Monoclinic V3MoNi8 from first principles

The starting structure is that of VNi2 (Immm), with 1/4 of the V replaced by Mo in one ordered arrangement.

How was it computed?
PBEsol: plane-wave DFT (VASP), gave the structure
MACE-MPA-0: machine-learned potential, relaxed for itself

Computing times, on virtual CPUs of a shared server
Method | k-points | One run
PBEsol (VASP) | 10×10×3 | 3.6 min on 6 CPUs
MACE-MPA-0 | n/a | 1 s on 1 CPU
One run is the wall time to compute the 12-atom cell from scratch, at fixed geometry with those k-points, plus any analysis of its bands, orbitals and charges, which differs between methods.

The density of states is a broadened average over interpolated bands, and can be 20% or more from the value at the Fermi level itself. The properties listed below are for a state with no moment on Ni. The k-mesh alone can make changes of about 3% in the density of states, so its trend here is hardly resolved.

Where are the atoms?
The crystal is monoclinic (C2/m). Its primitive cell in extended XYZ format, in Å:
12
Lattice="-1.2635 -1.7778 -3.7641 -1.2635 1.7778 -3.7641 10.0554 0 0" pbc="T T T"
V 4.985 0 -7.512
V 2.543 0 -0.016
V 5.028 0 0
Ni 7.506 0 -5.023
Ni 7.502 0 -2.473
Ni 0.026 0 -5.055
Ni 0.023 0 -2.505
Ni 2.515 0 -5.033
Ni 2.531 0 -2.512
Ni 4.997 0 -5.017
Ni 5.014 0 -2.495
Mo 0 0 0

What is known of its stability?
At 0 K, MACE-MPA-0 finds no imaginary vibration in a supercell of 48 atoms.

What does the calculation predict?
Property | PBEsol | MACE-MPA-0
Formation energy (eV/atom) | −0.227 | −0.191
Volume per atom (Å³) | 11.21 | 11.75
Bulk modulus (GPa) | n/a | 223
Density of states within 0.4 eV of E_F (states/eV per atom) | 0.81 | n/a

It has no band gap in PBEsol, and the states at the Fermi level are mainly Ni d and V d.